Relaxed structures: Cu2ZnGeSe4

Biaxial strain was applied to Cu2ZnGeSe4 in the (001) plane. Positive strain is tensile. The atoms and the rest of the lattice relaxed, so that the only stress is the imposed one.

Cu2ZnGeSe4 (I-42m), -2% biaxial strain in the (001) plane, relaxed in r2SCAN (our DFT code):
{"group": "I-42m", "cell": {"a": 5.467, "c": 11.458}, "sites": [["Cu", "4d", 0, 0.5, 0.25], ["Ge", "2b", 0, 0, 0.5], ["Se", "8i", 0.2457, 0.2457, 0.6283], ["Zn", "2a", 0, 0, 0]]}

Cu2ZnGeSe4 (I-42m), -2% biaxial strain in the (001) plane, relaxed in PBEsol (our DFT code):
{"group": "I-42m", "cell": {"a": 5.446, "c": 11.359}, "sites": [["Cu", "4d", 0, 0.5, 0.25], ["Ge", "2b", 0, 0, 0.5], ["Se", "8i", 0.2474, 0.2474, 0.6301], ["Zn", "2a", 0, 0, 0]]}

Cu2ZnGeSe4 (I-42m), -2% biaxial strain in the (001) plane, relaxed in LDA (GPAW):
{"group": "I-42m", "cell": {"a": 5.388, "c": 11.259}, "sites": [["Cu", "4d", 0, 0.5, 0.25], ["Ge", "2b", 0, 0, 0.5], ["Se", "8i", 0.2486, 0.2486, 0.63], ["Zn", "2a", 0, 0, 0]]}

Cu2ZnGeSe4 (I-42m), -2% biaxial strain in the (001) plane, relaxed in HSE06 (our DFT code):
{"group": "I-42m", "cell": {"a": 5.487, "c": 11.549}, "sites": [["Cu", "4d", 0, 0.5, 0.25], ["Ge", "2b", 0, 0, 0.5], ["Se", "8i", 0.2432, 0.2432, 0.6262], ["Zn", "2a", 0, 0, 0]]}

Cu2ZnGeSe4 (I-42m), -2% biaxial strain in the (001) plane, relaxed in HISS (our DFT code):
{"group": "I-42m", "cell": {"a": 5.451, "c": 11.521}, "sites": [["Cu", "4d", 0, 0.5, 0.25], ["Ge", "2b", 0, 0, 0.5], ["Se", "8i", 0.2427, 0.2427, 0.625], ["Zn", "2a", 0, 0, 0]]}

Cu2ZnGeSe4 (I-42m), -1% biaxial strain in the (001) plane, relaxed in r2SCAN (our DFT code):
{"group": "I-42m", "cell": {"a": 5.523, "c": 11.324}, "sites": [["Cu", "4d", 0, 0.5, 0.25], ["Ge", "2b", 0, 0, 0.5], ["Se", "8i", 0.2453, 0.2453, 0.6287], ["Zn", "2a", 0, 0, 0]]}

Cu2ZnGeSe4 (I-42m), -1% biaxial strain in the (001) plane, relaxed in PBEsol (our DFT code):
{"group": "I-42m", "cell": {"a": 5.502, "c": 11.221}, "sites": [["Cu", "4d", 0, 0.5, 0.25], ["Ge", "2b", 0, 0, 0.5], ["Se", "8i", 0.2471, 0.2471, 0.6305], ["Zn", "2a", 0, 0, 0]]}

Cu2ZnGeSe4 (I-42m), -1% biaxial strain in the (001) plane, relaxed in LDA (GPAW):
{"group": "I-42m", "cell": {"a": 5.443, "c": 11.121}, "sites": [["Cu", "4d", 0, 0.5, 0.25], ["Ge", "2b", 0, 0, 0.5], ["Se", "8i", 0.2483, 0.2483, 0.6304], ["Zn", "2a", 0, 0, 0]]}

Cu2ZnGeSe4 (I-42m), -1% biaxial strain in the (001) plane, relaxed in HSE06 (our DFT code):
{"group": "I-42m", "cell": {"a": 5.543, "c": 11.418}, "sites": [["Cu", "4d", 0, 0.5, 0.25], ["Ge", "2b", 0, 0, 0.5], ["Se", "8i", 0.2428, 0.2428, 0.6265], ["Zn", "2a", 0, 0, 0]]}

Cu2ZnGeSe4 (I-42m), -1% biaxial strain in the (001) plane, relaxed in HISS (our DFT code):
{"group": "I-42m", "cell": {"a": 5.507, "c": 11.391}, "sites": [["Cu", "4d", 0, 0.5, 0.25], ["Ge", "2b", 0, 0, 0.5], ["Se", "8i", 0.2423, 0.2423, 0.6253], ["Zn", "2a", 0, 0, 0]]}

Cu2ZnGeSe4 (I-42m), +1% biaxial strain in the (001) plane, relaxed in r2SCAN (our DFT code):
{"group": "I-42m", "cell": {"a": 5.634, "c": 11.056}, "sites": [["Cu", "4d", 0, 0.5, 0.25], ["Ge", "2b", 0, 0, 0.5], ["Se", "8i", 0.2446, 0.2446, 0.6294], ["Zn", "2a", 0, 0, 0]]}

Cu2ZnGeSe4 (I-42m), +1% biaxial strain in the (001) plane, relaxed in LDA (GPAW):
{"group": "I-42m", "cell": {"a": 5.553, "c": 10.843}, "sites": [["Cu", "4d", 0, 0.5, 0.25], ["Ge", "2b", 0, 0, 0.5], ["Se", "8i", 0.2477, 0.2477, 0.6312], ["Zn", "2a", 0, 0, 0]]}

Cu2ZnGeSe4 (I-42m), +1% biaxial strain in the (001) plane, relaxed in HSE06 (our DFT code):
{"group": "I-42m", "cell": {"a": 5.655, "c": 11.154}, "sites": [["Cu", "4d", 0, 0.5, 0.25], ["Ge", "2b", 0, 0, 0.5], ["Se", "8i", 0.2418, 0.2418, 0.6273], ["Zn", "2a", 0, 0, 0]]}

Cu2ZnGeSe4 (I-42m), +1% biaxial strain in the (001) plane, relaxed in HISS (our DFT code):
{"group": "I-42m", "cell": {"a": 5.618, "c": 11.131}, "sites": [["Cu", "4d", 0, 0.5, 0.25], ["Ge", "2b", 0, 0, 0.5], ["Se", "8i", 0.2413, 0.2413, 0.626], ["Zn", "2a", 0, 0, 0]]}

Cu2ZnGeSe4 (I-42m), +2% biaxial strain in the (001) plane, relaxed in r2SCAN (our DFT code):
{"group": "I-42m", "cell": {"a": 5.69, "c": 10.921}, "sites": [["Cu", "4d", 0, 0.5, 0.25], ["Ge", "2b", 0, 0, 0.5], ["Se", "8i", 0.2443, 0.2443, 0.6298], ["Zn", "2a", 0, 0, 0]]}

Cu2ZnGeSe4 (I-42m), +2% biaxial strain in the (001) plane, relaxed in LDA (GPAW):
{"group": "I-42m", "cell": {"a": 5.608, "c": 10.701}, "sites": [["Cu", "4d", 0, 0.5, 0.25], ["Ge", "2b", 0, 0, 0.5], ["Se", "8i", 0.2474, 0.2474, 0.6317], ["Zn", "2a", 0, 0, 0]]}

Cu2ZnGeSe4 (I-42m), +2% biaxial strain in the (001) plane, relaxed in SOGGA (VASP):
{"group": "I-42m", "cell": {"a": 5.649, "c": 10.759}, "sites": [["Cu", "4d", 0, 0.5, 0.25], ["Ge", "2b", 0, 0, 0.5], ["Se", "8i", 0.2459, 0.2459, 0.6317], ["Zn", "2a", 0, 0, 0]]}

Cu2ZnGeSe4 (I-42m), +2% biaxial strain in the (001) plane, relaxed in HSE06 (our DFT code):
{"group": "I-42m", "cell": {"a": 5.711, "c": 11.022}, "sites": [["Cu", "4d", 0, 0.5, 0.25], ["Ge", "2b", 0, 0, 0.5], ["Se", "8i", 0.2414, 0.2414, 0.6276], ["Zn", "2a", 0, 0, 0]]}

Cu2ZnGeSe4 (I-42m), +2% biaxial strain in the (001) plane, relaxed in HISS (our DFT code):
{"group": "I-42m", "cell": {"a": 5.674, "c": 11.001}, "sites": [["Cu", "4d", 0, 0.5, 0.25], ["Ge", "2b", 0, 0, 0.5], ["Se", "8i", 0.2408, 0.2408, 0.6263], ["Zn", "2a", 0, 0, 0]]}

Cu2ZnGeSe4 (I-42m), +2% biaxial strain in the (001) plane, other dimensions held, relaxed in r2SCAN (our DFT code):
{"group": "I-42m", "cell": {"a": 5.69, "c": 11.19}, "sites": [["Cu", "4d", 0, 0.5, 0.25], ["Ge", "2b", 0, 0, 0.5], ["Se", "8i", 0.2442, 0.2442, 0.6292], ["Zn", "2a", 0, 0, 0]]}

Cu2ZnGeSe4 (I-42m), +2% biaxial strain in the (001) plane, other dimensions held, relaxed in PBEsol (our DFT code):
{"group": "I-42m", "cell": {"a": 5.669, "c": 11.084}, "sites": [["Cu", "4d", 0, 0.5, 0.25], ["Ge", "2b", 0, 0, 0.5], ["Se", "8i", 0.2461, 0.2461, 0.6312], ["Zn", "2a", 0, 0, 0]]}

Cu2ZnGeSe4 (I-42m), +2% biaxial strain in the (001) plane, other dimensions held, relaxed in LDA (GPAW):
{"group": "I-42m", "cell": {"a": 5.608, "c": 10.98}, "sites": [["Cu", "4d", 0, 0.5, 0.25], ["Ge", "2b", 0, 0, 0.5], ["Se", "8i", 0.2473, 0.2473, 0.6312], ["Zn", "2a", 0, 0, 0]]}

Cu2ZnGeSe4 (I-42m), +2% biaxial strain in the (001) plane, other dimensions held, relaxed in HSE06 (our DFT code):
{"group": "I-42m", "cell": {"a": 5.711, "c": 11.286}, "sites": [["Cu", "4d", 0, 0.5, 0.25], ["Ge", "2b", 0, 0, 0.5], ["Se", "8i", 0.2409, 0.2409, 0.6267], ["Zn", "2a", 0, 0, 0]]}

Cu2ZnGeSe4 (I-42m), +2% biaxial strain in the (001) plane, other dimensions held, relaxed in HISS (our DFT code):
{"group": "I-42m", "cell": {"a": 5.674, "c": 11.261}, "sites": [["Cu", "4d", 0, 0.5, 0.25], ["Ge", "2b", 0, 0, 0.5], ["Se", "8i", 0.2405, 0.2405, 0.6254], ["Zn", "2a", 0, 0, 0]]}
